Relaxed structures: HfSiO4

In HfSiO4, a fraction x of the Si atoms was replaced by Ge. Every composition used one cell of 12 atoms with 2 of these sites, and the atoms and the lattice relaxed.

Hf2SiGeO8 (Immm), relaxed in PBEsol (VASP):
{"group": "Immm", "cell": {"a": 5.996, "b": 6.417, "c": 6.55}, "sites": [["Ge", "2a", 0, 0, 0], ["Hf", "4f", 0.2488, 0, 0.5], ["O", "4g", 0, 0.2876, 0], ["O", "4h", 0, 0.2167, 0.5], ["O", "8m", 0.235, 0.5, 0.3183], ["Si", "2b", 0, 0.5, 0.5]]}
